Relaxed structures: NaZnSb

The outermost plane of Zn on both faces of a (100) film of NaZnSb was replaced by Mg, Sn or Hg. The film has 12 atoms in its cell. They relaxed, at the in-plane lattice that an earlier step gave it.

A (100) film of NaZnSb, about 9 Å thick, relaxed in PBE (VASP):
12
Lattice="4.4628 0 0 0 7.4881 0 0 0 19.7092" pbc="T T F"
Sb 0 5.859 6.402
Na 0 2.628 6.579
Zn 2.231 7.217 6.733
Sb 2.231 1.682 8.66
Zn 0 7.42 8.715
Na 2.231 4.889 8.805
Na 0 2.599 10.905
Zn 2.231 0.069 10.994
Sb 0 5.806 11.049
Zn 0 0.271 12.976
Na 2.231 4.86 13.131
Sb 2.231 1.629 13.307

A (100) film of NaZnSb, about 9 Å thick, with Mg for the outermost Zn, relaxed in PBE (VASP):
12
Lattice="4.4628 0 0 0 7.4881 0 0 0 19.8757" pbc="T T F"
Sb 0 5.774 6.517
Mg 2.231 7.302 6.611
Na 0 2.724 6.781
Zn 0 7.429 8.731
Sb 2.231 1.683 8.764
Na 2.231 4.9 8.872
Na 0 2.588 11.003
Zn 2.231 0.059 11.145
Sb 0 5.805 11.112
Na 2.231 4.764 13.095
Mg 0 0.186 13.265
Sb 2.231 1.714 13.359

A (100) film of NaZnSb, about 9 Å thick, with Sn for the outermost Zn, relaxed in PBE (VASP):
12
Lattice="4.4628 0 0 0 7.4881 0 0 0 19.8757" pbc="T T F"
Sn 2.231 0.134 5.922
Na 0 2.701 6.539
Sb 0 5.842 6.693
Sb 2.231 1.657 8.657
Na 2.231 4.941 8.941
Zn 0 7.481 8.862
Na 0 2.547 10.934
Zn 2.231 0.007 11.014
Sb 0 5.831 11.219
Sb 2.231 1.646 13.182
Na 2.231 4.787 13.336
Sn 0 7.354 13.954

A (100) film of NaZnSb, about 9 Å thick, with Hg for the outermost Zn, relaxed in PBE (VASP):
12
Lattice="4.4628 0 0 0 7.4881 0 0 0 19.8757" pbc="T T F"
Sb 0 5.712 6.505
Hg 2.231 7.363 6.524
Na 0 2.468 6.581
Sb 2.231 1.725 8.808
Na 2.231 4.913 8.846
Zn 0 7.455 8.794
Na 0 2.575 11.029
Zn 2.231 0.033 11.081
Sb 0 5.763 11.068
Na 2.231 5.02 13.294
Hg 0 0.125 13.352
Sb 2.231 1.776 13.37
